Relaxed structures: TaPtCu4

The amount of Ni in TaPtCu4 was varied, by putting it in place of one Cu atom in cells of 24 and 6 atoms. In each cell the atoms and the lattice relaxed.

TaPtCu4 (F-43m), relaxed in PBEsol:
{"group": "F-43m", "cell": {"a": 6.714}, "sites": [["Cu", "16e", 0.1249, 0.1249, 0.6249], ["Pt", "4c", 0.25, 0.25, 0.25], ["Ta", "4a", 0, 0, 0]]}

TaPtCu4 (F-43m), relaxed in r2SCAN+SOC:
{"group": "F-43m", "cell": {"a": 6.737}, "sites": [["Cu", "16e", 0.1249, 0.1249, 0.6249], ["Pt", "4c", 0.25, 0.25, 0.25], ["Ta", "4a", 0, 0, 0]]}

TaPtCu4 (F-43m), relaxed in HSE06:
{"group": "F-43m", "cell": {"a": 6.768}, "sites": [["Cu", "16e", 0.1249, 0.1249, 0.6249], ["Pt", "4c", 0.25, 0.25, 0.25], ["Ta", "4a", 0, 0, 0]]}

TaPtCu4 (F-43m), relaxed in HISS:
{"group": "F-43m", "cell": {"a": 6.747}, "sites": [["Cu", "16e", 0.1248, 0.1248, 0.6248], ["Pt", "4c", 0.25, 0.25, 0.25], ["Ta", "4a", 0, 0, 0]]}

Ni substituting for Cu in TaPtCu4 (F-43m), 6.25% Ni, relaxed in r2SCAN:
{"group": "R3m", "cell": {"a": 9.523, "c": 11.661}, "sites": [["Cu", "9b", 0.0832, 0.1664, 0.7929], ["Cu", "9b", 0.1654, 0.0827, 0.4583], ["Cu", "9b", 0.1678, 0.3357, 0.9584], ["Cu", "18c", 0.0002, 0.2507, 0.1248], ["Ni", "3a", 0, 0, 0.6259], ["Pt", "3a", 0, 0, 0.2461], ["Pt", "9b", 0.1669, 0.3337, 0.5836], ["Ta", "3a", 0, 0, 0.0014], ["Ta", "9b", 0.1708, 0.3416, 0.3327]]}

Ni substituting for Cu in TaPtCu4 (F-43m), 6.25% Ni, relaxed in PBEsol:
{"group": "R3m", "cell": {"a": 9.489, "c": 11.613}, "sites": [["Cu", "9b", 0.0832, 0.1665, 0.7928], ["Cu", "9b", 0.1656, 0.0828, 0.4583], ["Cu", "9b", 0.1677, 0.3355, 0.9584], ["Cu", "18c", 0.0002, 0.2506, 0.1248], ["Ni", "3a", 0, 0, 0.6258], ["Pt", "3a", 0, 0, 0.2465], ["Pt", "9b", 0.1668, 0.3336, 0.5836], ["Ta", "3a", 0, 0, 0.0014], ["Ta", "9b", 0.1705, 0.341, 0.3328]]}

Ni substituting for Cu in TaPtCu4 (F-43m), 6.25% Ni, relaxed in r2SCAN+SOC:
{"group": "R3m", "cell": {"a": 9.519, "c": 11.657}, "sites": [["Cu", "9b", 0.0832, 0.1665, 0.793], ["Cu", "9b", 0.1654, 0.0827, 0.4583], ["Cu", "9b", 0.1679, 0.3358, 0.9583], ["Cu", "18c", 0.0002, 0.2507, 0.1248], ["Ni", "3a", 0, 0, 0.6259], ["Pt", "3a", 0, 0, 0.2459], ["Pt", "9b", 0.1668, 0.3335, 0.5837], ["Ta", "3a", 0, 0, 0.0014], ["Ta", "9b", 0.1708, 0.3416, 0.3327]]}

Ni substituting for Cu in TaPtCu4 (F-43m), 6.25% Ni, relaxed in HSE06:
{"group": "R3m", "cell": {"a": 9.558, "c": 11.729}, "sites": [["Cu", "9b", 0.0053, 0.5027, 0.3754], ["Cu", "9b", 0.0823, 0.1645, 0.5416], ["Cu", "9b", 0.1662, 0.0831, 0.2053], ["Cu", "18c", 0.0822, 0.4153, 0.5425], ["Ni", "3a", 0, 0, 0.3726], ["Pt", "3a", 0, 0, 0.7581], ["Pt", "9b", 0.1671, 0.3342, 0.082], ["Ta", "3a", 0, 0, 0.9983], ["Ta", "9b", 0.0137, 0.5069, 0.0009]]}

Ni substituting for Cu in TaPtCu4 (F-43m), 6.25% Ni, relaxed in HISS:
{"group": "R3m", "cell": {"a": 9.529, "c": 11.692}, "sites": [["Cu", "9b", 0.0062, 0.5031, 0.3755], ["Cu", "9b", 0.0821, 0.1643, 0.5414], ["Cu", "9b", 0.1661, 0.0831, 0.2048], ["Cu", "18c", 0.082, 0.4152, 0.5428], ["Ni", "3a", 0, 0, 0.372], ["Pt", "3a", 0, 0, 0.7591], ["Pt", "9b", 0.1672, 0.3343, 0.082], ["Ta", "3a", 0, 0, 0.9988], ["Ta", "9b", 0.0156, 0.5078, 0.0007]]}

Ni substituting for Cu in TaPtCu4 (F-43m), 25% Ni, relaxed in r2SCAN:
6
Lattice="0 3.3542 3.3542 3.3544 -0.0002 3.3544 3.3542 3.3542 0" pbc="T T T"
Cu 2.521 2.514 2.521
Cu 4.195 4.187 2.521
Ta 3.353 0.002 3.353
Ni 4.199 2.509 4.199
Cu 2.521 4.187 4.195
Pt 5.015 5.048 5.015

Ni substituting for Cu in TaPtCu4 (F-43m), 25% Ni, relaxed in PBEsol:
6
Lattice="0 3.3411 3.3411 3.3433 -0.0022 3.3433 3.3411 3.3411 0" pbc="T T T"
Cu 2.511 2.503 2.511
Cu 4.179 4.171 2.511
Ta 3.341 0 3.341
Ni 4.184 2.499 4.184
Cu 2.511 4.171 4.179
Pt 4.999 5.025 4.999

Ni substituting for Cu in TaPtCu4 (F-43m), 25% Ni, relaxed in r2SCAN+SOC:
6
Lattice="0 3.3526 3.3526 3.3536 -0.0011 3.3536 3.3526 3.3526 0" pbc="T T T"
Cu 2.52 2.512 2.52
Cu 4.193 4.185 2.52
Ta 3.352 0.001 3.352
Ni 4.198 2.508 4.198
Cu 2.52 4.185 4.193
Pt 5.013 5.045 5.013

Ni substituting for Cu in TaPtCu4 (F-43m), 25% Ni, relaxed in HSE06:
6
Lattice="0 3.3641 3.3641 3.3619 0.0022 3.3619 3.3641 3.3641 0" pbc="T T T"
Cu 2.529 2.522 2.529
Cu 4.206 4.199 2.529
Ta 3.361 0.003 3.361
Ni 4.21 2.518 4.21
Cu 2.529 4.199 4.206
Pt 5.023 5.069 5.023

Ni substituting for Cu in TaPtCu4 (F-43m), 25% Ni, relaxed in HISS:
6
Lattice="0 3.3516 3.3516 3.3517 -0.0001 3.3517 3.3516 3.3516 0" pbc="T T T"
Cu 2.521 2.513 2.521
Cu 4.191 4.182 2.521
Ta 3.349 0.002 3.349
Ni 4.197 2.506 4.197
Cu 2.521 4.182 4.191
Pt 5.006 5.049 5.006
